V2GaS4 (I41/amd)

V2GaS4 was built from Cr2GaS4 (Fd-3m) by replacing Cr by V.

The geometry is from PBEsol (420 eV cutoff) under symmetry constraints. Single-point runs followed with the hybrid HSE06. Values from the machine-learned potential PET-OMat-S and r2SCAN follow a separate relaxation.

Computing times, on virtual CPUs of a shared AMD EPYC server
Method | k-points | One run
PBEsol | 6×6×6 | 95 s on 1 CPU
r2SCAN | 6×6×6 | 84 s on 2 CPUs
HSE06 | 6×6×6 | 1.7 min on 16 CPUs
PET-OMat-S | n/a | under 1 s on 1 CPU
PBEsol+DMFT (w2dynamics) | 6×6×6 | not given
One run is the wall time to compute the 14-atom cell from scratch, at fixed geometry with those k-points, plus any analysis of its bands, orbitals and charges, which differs between methods. DMFT's k-points and times are for primitive cells, which can have fewer atoms, and one run covers its bands and all the iterations of its loop.

The relaxed crystal lies within 0.1 Å of the higher symmetry Fd-3m. In a test of crystals so near a higher symmetry, about one in twenty had stopped over 1 meV per atom short of its minimum. The formation energy's elemental references include the S8 molecule. HSE06 tends to make a metal's bands too wide and its moments too large, so a GGA is often nearer to measurement. The density of states is a broadened average over interpolated bands, and can be 20% or more from the value at the Fermi level itself. Bulk V2GaS4 was computed with one antiparallel order, which can lower its symmetry. At its relaxed geometry under PBEsol, the parallel order ends about 90 meV per magnetic atom higher, and no other order was tried. A review of the runs doubts the band gap and density of states from HSE06, as the run may have ended in a false, metastable or unconverged electronic or spin state.

Tetragonal, I41/amd (No. 141, origin choice 1), with a = 7.010 Å, c = 9.964 Å
S 16h (0.235, 0, 0.117)
V 8c (0, 1/4, 0.125)
Ga 4b (0, 0, 1/2)

Property | PBEsol | HSE06 | PET-OMat-S | r2SCAN
Formation energy (eV/atom) | −0.866 | n/a | −0.813 | −1.153
Volume per atom (Å³) | 17.48 | n/a | 18.56 | 18.25
Bulk modulus (GPa) | 96 | n/a | 89 | n/a
Density of states within 0.4 eV of E_F (states/eV per atom) | 0.61 | 0.17 | n/a | 0.42
Shear modulus (GPa) | 27 | n/a | 32 | n/a
Debye temperature from elasticity (K) | 333 | n/a | 367 | n/a
Highest phonon at Γ (cm⁻¹) | 386 | n/a | 341 | n/a

It has no band gap in PBEsol, and the states at the Fermi level are mainly V d. It has none in HSE06 either. The hybrid HISS in a DFT program has no result, as its electronic state failed the program's own checks. Dynamical mean-field theory (PBEsol+DMFT in w2dynamics; U = 4.9 eV and J = 0.64 eV on V d; a static U of 3 eV on S p) describes the paramagnet at 600 K. Such results depend on U and J, and some true Mott insulators stay metals. The paramagnet is a metal whose carriers scatter strongly off the large moments of V, so no mass enhancement is given. It has unscreened d moments of up to 2.4 μB.

At 0 K, PBEsol finds it unstable, with imaginary vibration at the zone centre (down to 142i cm⁻¹).